Relaxed structures: CsGaP

In CsGaP, one P atom in 10 was replaced by Si or Ge. All runs used one cell of 30 atoms, in which the atoms and the lattice relaxed.

Si substituting for P in CsGaP (Immm), 1 in 10, relaxed in r2SCAN:
{"group": "Imm2", "cell": {"a": 10.773, "b": 19.424, "c": 9.574}, "sites": [["Cs", "4c", 0.1938, 0.5, 0.9975], ["Cs", "8e", 0.1963, 0.3012, 0.0011], ["Cs", "8e", 0.1972, 0.1018, 0.0012], ["Ga", "2b", 0, 0.5, 0.3694], ["Ga", "2b", 0, 0.5, 0.6274], ["Ga", "4d", 0, 0.1006, 0.3711], ["Ga", "4d", 0, 0.1042, 0.6343], ["Ga", "4d", 0, 0.3017, 0.3701], ["Ga", "4d", 0, 0.3033, 0.6277], ["P", "2a", 0, 0, 0.2444], ["P", "4d", 0, 0.2008, 0.2427], ["P", "4d", 0, 0.2046, 0.7576], ["P", "4d", 0, 0.4005, 0.2377], ["P", "4d", 0, 0.4014, 0.7597], ["Si", "2a", 0, 0, 0.7533]]}

Si substituting for P in CsGaP (Immm), 1 in 10, relaxed in PBEsol:
{"group": "Imm2", "cell": {"a": 10.545, "b": 19.351, "c": 9.36}, "sites": [["Cs", "4c", 0.1961, 0.5, 0.9977], ["Cs", "8e", 0.1984, 0.301, 0.0011], ["Cs", "8e", 0.1991, 0.1019, 0.0011], ["Ga", "2b", 0, 0.5, 0.3671], ["Ga", "2b", 0, 0.5, 0.63], ["Ga", "4d", 0, 0.1004, 0.3689], ["Ga", "4d", 0, 0.104, 0.636], ["Ga", "4d", 0, 0.3014, 0.3678], ["Ga", "4d", 0, 0.3031, 0.63], ["P", "2a", 0, 0, 0.2377], ["P", "4d", 0, 0.2006, 0.237], ["P", "4d", 0, 0.2044, 0.763], ["P", "4d", 0, 0.4004, 0.2325], ["P", "4d", 0, 0.4014, 0.7653], ["Si", "2a", 0, 0, 0.7604]]}

Ge substituting for P in CsGaP (Immm), 1 in 10, relaxed in r2SCAN:
{"group": "Imm2", "cell": {"a": 10.777, "b": 19.452, "c": 9.576}, "sites": [["Cs", "4c", 0.1937, 0.5, 0.0028], ["Cs", "8e", 0.1962, 0.3013, 0.9989], ["Cs", "8e", 0.1977, 0.1021, 0.9985], ["Ga", "2b", 0, 0.5, 0.3728], ["Ga", "2b", 0, 0.5, 0.6308], ["Ga", "4d", 0, 0.1007, 0.6295], ["Ga", "4d", 0, 0.1054, 0.3665], ["Ga", "4d", 0, 0.3018, 0.63], ["Ga", "4d", 0, 0.3036, 0.3725], ["Ge", "2a", 0, 0, 0.2434], ["P", "2a", 0, 0, 0.7559], ["P", "4d", 0, 0.2009, 0.7574], ["P", "4d", 0, 0.2053, 0.2423], ["P", "4d", 0, 0.4005, 0.7624], ["P", "4d", 0, 0.4016, 0.2404]]}

Ge substituting for P in CsGaP (Immm), 1 in 10, relaxed in PBEsol:
{"group": "Imm2", "cell": {"a": 10.552, "b": 19.382, "c": 9.362}, "sites": [["Cs", "4c", 0.1959, 0.5, 0.9973], ["Cs", "8e", 0.1982, 0.3011, 0.0011], ["Cs", "8e", 0.1998, 0.1023, 0.0017], ["Ga", "2b", 0, 0.5, 0.3669], ["Ga", "2b", 0, 0.5, 0.6298], ["Ga", "4d", 0, 0.1004, 0.3682], ["Ga", "4d", 0, 0.1052, 0.6351], ["Ga", "4d", 0, 0.3015, 0.3677], ["Ga", "4d", 0, 0.3035, 0.6299], ["Ge", "2a", 0, 0, 0.7636], ["P", "2a", 0, 0, 0.2372], ["P", "4d", 0, 0.2008, 0.2369], ["P", "4d", 0, 0.205, 0.7631], ["P", "4d", 0, 0.4005, 0.2325], ["P", "4d", 0, 0.4016, 0.765]]}
